Computed properties of HgGaAlTeS2Se (P1)

HgGaAlTeS2Se was modelled from HgGaAlS3Se (P1) by replacing 33.3% of the S by Te in an ordered pattern.

We optimised the atoms and lattice with plane-wave r2SCAN in our DFT code. We then ran the hybrid HSE06 (VASP) on the result. For comparison we relaxed it with PBEsol (our DFT code).

Computing times, on virtual CPUs of a shared AMD EPYC server
Method | k-points | One run
r2SCAN (our DFT code) | 5×5×5 | 2.2 min on 1 CPU
PBEsol (our DFT code) | 5×5×5 | 76 s on 1 CPU
r2SCAN+D3(BJ) (our DFT code) | 5×5×5 | 62 s on 1 CPU
TASK (GPAW) | 5×5×5 | not given
PBE0 (our DFT code) | 3×3×3 | 73 s on 1 CPU
HSE06 (VASP) | 3×3×3 | not given
One run is the wall time to compute the 7-atom cell from scratch, at fixed geometry with those k-points, plus any analysis of its bands, orbitals and charges, which differs between methods.

Spin-orbit coupling is left out of the properties listed below, though the crystal holds Hg and Te. The formation energy's elemental references include the S8 molecule.

Property | Method and value
Band gap (eV) | r2SCAN gives 1.52, HSE06 gives 2.01, PBEsol gives 1.09
Formation energy (eV/atom) | r2SCAN gives −0.698, PBEsol gives −0.568
Volume per atom (Å³) | r2SCAN gives 26.17, PBEsol gives 25.30
Mean static permittivity | r2SCAN gives 12.2
Bulk modulus (GPa) | PBEsol gives 38

In r2SCAN the gap is direct; the valence edge is mainly Te p, Se p and S p. PBE0 typically makes a semiconductor's gap 0.5 eV too wide. The hybrid PBE0 in our DFT code disagrees on the band gap, giving 2.66 eV.

At 0 K, r2SCAN finds no imaginary vibration at the zone centre. Its r2SCAN energy of mixing from HgGaAlS3Se and HgGaAlTe3Se in the P1 structure is +12 meV/atom.

The crystal is triclinic (P1). Its primitive cell in fractional coordinates:
a, b, c = 5.761, 5.949, 6.811 Å; α, β, γ = 115.98°, 114.54°, 92.72°
Al 0.2439 0.7532 0.4801
Te 0.0958 0.5623 0.7054
S 0.3926 0.4331 0.2737
S 0.8839 0.8563 0.2727
Ga 0.5118 0.5072 0.0188
Se 0.6046 0.1445 0.741
Hg 0.0024 0.0027 0.9983